Computed properties of Sc2GaAl (Cmmm)

Sc2GaAl was derived from Ti2GaAl (Cmmm; itself made from TiAl by substitution) by replacing Ti by Sc.

How was it computed?
The geometry is from PBE (VASP, 450 eV cutoff) under symmetry constraints. Single-point runs followed with r2SCAN (VASP). Values from the machine-learned potential MACE-MPA-0 follow a separate relaxation.

Computing times, on virtual CPUs of a shared server
Method | k-points | One run
PBE (VASP) | 9×9×14 | 1.7 min on 1 CPU
r2SCAN (VASP) | 9×9×14 | 3.5 min on 2 CPUs
MACE-MPA-0 | n/a | under 1 s on 1 CPU
One run is the wall time to compute the 4-atom cell from scratch, at fixed geometry with those k-points, plus any analysis of its bands, orbitals and charges, which differs between methods.

A machine-learned potential finds that this structure, once disturbed, distorts and gains at least 11 meV per atom. The density of states is a broadened average over interpolated bands, and can be 20% or more from the value at the Fermi level itself. The Fermi velocity is from interpolated bands, which at times puts it 10 to 20% too low.

Where are the atoms?
The crystal is orthorhombic (Cmmm). Its primitive cell in POSCAR format:
Sc2GaAl
1.0
3.1541 -3.8495 0
3.1541 3.8495 0
0 0 3.1633
Al Sc Ga
1 2 1
Direct
0.5 0.5 0
0 0.5 0.5
0.5 0 0.5
0 0 0

What does the calculation predict?
Property | PBE | MACE-MPA-0 | r2SCAN
Formation energy (eV/atom) | −0.509 | −0.515 | n/a
Volume per atom (Å³) | 19.20 | 19.15 | n/a
Bulk modulus (GPa) | n/a | 76 | n/a
Density of states at E_F (states/eV per atom) | 0.56 | n/a | 0.50
Mean Fermi velocity (10⁵ m/s) | 3.1 | n/a | 3.4

It has no band gap in PBE, and the states at the Fermi level are mainly Sc d.

What is known of its stability?
At 0 K, MACE-MPA-0 finds it unstable, with imaginary vibration at the zone centre (down to 74i cm⁻¹).